Relaxed structures: HfSn2S5Se

In HfSn2S5Se, one Se atom in 4 was replaced by P, Cl or Te. All runs used one cell of 36 atoms, in which the atoms and the lattice relaxed.

P substituting for Se in HfSn2S5Se (P3m1), 1 in 4, spin-polarized, relaxed in r2SCAN+D3(BJ):
{"group": "P3m1", "cell": {"a": 7.319, "c": 18.055}, "sites": [["Hf", "1b", "1/3", "2/3", 0.9959], ["Hf", "3d", 0.3332, 0.1666, 0.9959], ["P", "1a", 0, 0, 0.2493], ["S", "1a", 0, 0, 0.5879], ["S", "1a", 0, 0, 0.9171], ["S", "1c", "2/3", "1/3", 0.0748], ["S", "1c", "2/3", "1/3", 0.4162], ["S", "1c", "2/3", "1/3", 0.7499], ["S", "3d", 0.1666, 0.3331, 0.0748], ["S", "3d", 0.1668, 0.3336, 0.7496], ["S", "3d", 0.1689, 0.3378, 0.4215], ["S", "3d", 0.5, 0, 0.9172], ["S", "3d", 0.5003, 0.0006, 0.5878], ["Se", "3d", 0.0023, 0.5011, 0.2468], ["Sn", "1b", "1/3", "2/3", 0.339], ["Sn", "1b", "1/3", "2/3", 0.6684], ["Sn", "3d", 0.3258, 0.1629, 0.3382], ["Sn", "3d", 0.3334, 0.1667, 0.6688]]}

P substituting for Se in HfSn2S5Se (P3m1), 1 in 4, spin-polarized, relaxed in PBE+D3(BJ):
{"group": "P3m1", "cell": {"a": 7.311, "c": 17.687}, "sites": [["Hf", "1b", "1/3", "2/3", 0.9962], ["Hf", "3d", 0.3332, 0.1666, 0.9959], ["P", "1a", 0, 0, 0.2468], ["S", "1a", 0, 0, 0.5848], ["S", "1a", 0, 0, 0.9149], ["S", "1c", "2/3", "1/3", 0.0772], ["S", "1c", "2/3", "1/3", 0.4189], ["S", "1c", "2/3", "1/3", 0.7526], ["S", "3d", 0.0002, 0.5001, 0.9151], ["S", "3d", 0.1664, 0.3328, 0.0773], ["S", "3d", 0.1669, 0.3339, 0.7522], ["S", "3d", 0.1689, 0.3377, 0.4248], ["S", "3d", 0.5004, 0.0009, 0.5847], ["Se", "3d", 0.0026, 0.5013, 0.2436], ["Sn", "1b", "1/3", "2/3", 0.3396], ["Sn", "1b", "1/3", "2/3", 0.668], ["Sn", "3d", 0.3253, 0.1627, 0.3383], ["Sn", "3d", 0.3335, 0.1667, 0.6686]]}

Cl substituting for Se in HfSn2S5Se (P3m1), 1 in 4, relaxed in r2SCAN+D3(BJ):
{"group": "P3m1", "cell": {"a": 7.354, "c": 17.972}, "sites": [["Cl", "1a", 0, 0, 0.2488], ["Hf", "1b", "1/3", "2/3", 0.9963], ["Hf", "3d", 0.3333, 0.1667, 0.9962], ["S", "1a", 0, 0, 0.5879], ["S", "1a", 0, 0, 0.9177], ["S", "1c", "2/3", "1/3", 0.0753], ["S", "1c", "2/3", "1/3", 0.4237], ["S", "1c", "2/3", "1/3", 0.7499], ["S", "3d", 0.0001, 0.5001, 0.9178], ["S", "3d", 0.0006, 0.5003, 0.5879], ["S", "3d", 0.1645, 0.3289, 0.4165], ["S", "3d", 0.1665, 0.3331, 0.7501], ["S", "3d", 0.1666, 0.3332, 0.0755], ["Se", "3d", 0.5002, 0.0004, 0.2458], ["Sn", "1b", "1/3", "2/3", 0.3351], ["Sn", "1b", "1/3", "2/3", 0.6695], ["Sn", "3d", 0.3332, 0.1666, 0.6691], ["Sn", "3d", 0.3449, 0.1725, 0.3397]]}

Cl substituting for Se in HfSn2S5Se (P3m1), 1 in 4, relaxed in PBE+D3(BJ):
{"group": "P3m1", "cell": {"a": 7.348, "c": 17.61}, "sites": [["Cl", "1a", 0, 0, 0.2462], ["Hf", "1b", "1/3", "2/3", 0.9959], ["Hf", "3d", 0.3333, 0.1666, 0.996], ["S", "1a", 0, 0, 0.5849], ["S", "1a", 0, 0, 0.9153], ["S", "1c", "2/3", "1/3", 0.0775], ["S", "1c", "2/3", "1/3", 0.427], ["S", "1c", "2/3", "1/3", 0.7526], ["S", "3d", 0.0009, 0.5004, 0.5849], ["S", "3d", 0.1642, 0.3284, 0.4198], ["S", "3d", 0.1663, 0.3326, 0.7529], ["S", "3d", 0.1668, 0.3335, 0.0776], ["S", "3d", 0.5, 0.0001, 0.9153], ["Se", "3d", 0.0004, 0.5002, 0.2429], ["Sn", "1b", "1/3", "2/3", 0.336], ["Sn", "1b", "1/3", "2/3", 0.6697], ["Sn", "3d", 0.3331, 0.1666, 0.669], ["Sn", "3d", 0.3452, 0.1726, 0.3399]]}

Te substituting for Se in HfSn2S5Se (P3m1), 1 in 4, relaxed in r2SCAN+D3(BJ):
{"group": "P3m1", "cell": {"a": 7.381, "c": 18.076}, "sites": [["Hf", "1b", "1/3", "2/3", 0.9935], ["Hf", "3d", 0.3336, 0.1668, 0.9937], ["S", "1a", 0, 0, 0.5882], ["S", "1a", 0, 0, 0.9161], ["S", "1c", "2/3", "1/3", 0.0721], ["S", "1c", "2/3", "1/3", 0.4228], ["S", "1c", "2/3", "1/3", 0.7487], ["S", "3d", 0, 0.5, 0.5882], ["S", "3d", 0.1667, 0.3333, 0.7487], ["S", "3d", 0.167, 0.3339, 0.0717], ["S", "3d", 0.167, 0.334, 0.4224], ["S", "3d", 0.5001, 0.0003, 0.9159], ["Se", "3d", 0.5008, 0.0016, 0.2527], ["Sn", "1b", "1/3", "2/3", 0.3409], ["Sn", "1b", "1/3", "2/3", 0.6683], ["Sn", "3d", 0.3333, 0.1667, 0.6683], ["Sn", "3d", 0.3345, 0.1673, 0.342], ["Te", "1a", 0, 0, 0.2386]]}

Te substituting for Se in HfSn2S5Se (P3m1), 1 in 4, relaxed in PBE+D3(BJ):
{"group": "P3m1", "cell": {"a": 7.375, "c": 17.687}, "sites": [["Hf", "1b", "1/3", "2/3", 0.994], ["Hf", "3d", 0.3338, 0.1669, 0.9938], ["S", "1a", 0, 0, 0.5848], ["S", "1a", 0, 0, 0.914], ["S", "1c", "2/3", "1/3", 0.0746], ["S", "1c", "2/3", "1/3", 0.4263], ["S", "1c", "2/3", "1/3", 0.7512], ["S", "3d", 0.0001, 0.5, 0.5849], ["S", "3d", 0.0001, 0.5, 0.9138], ["S", "3d", 0.1667, 0.3333, 0.7512], ["S", "3d", 0.1667, 0.3335, 0.0743], ["S", "3d", 0.1674, 0.3348, 0.4257], ["Se", "3d", 0.5014, 0.0028, 0.2496], ["Sn", "1b", "1/3", "2/3", 0.3405], ["Sn", "1b", "1/3", "2/3", 0.6679], ["Sn", "3d", 0.3333, 0.1667, 0.6679], ["Sn", "3d", 0.3344, 0.1672, 0.3426], ["Te", "1a", 0, 0, 0.2357]]}
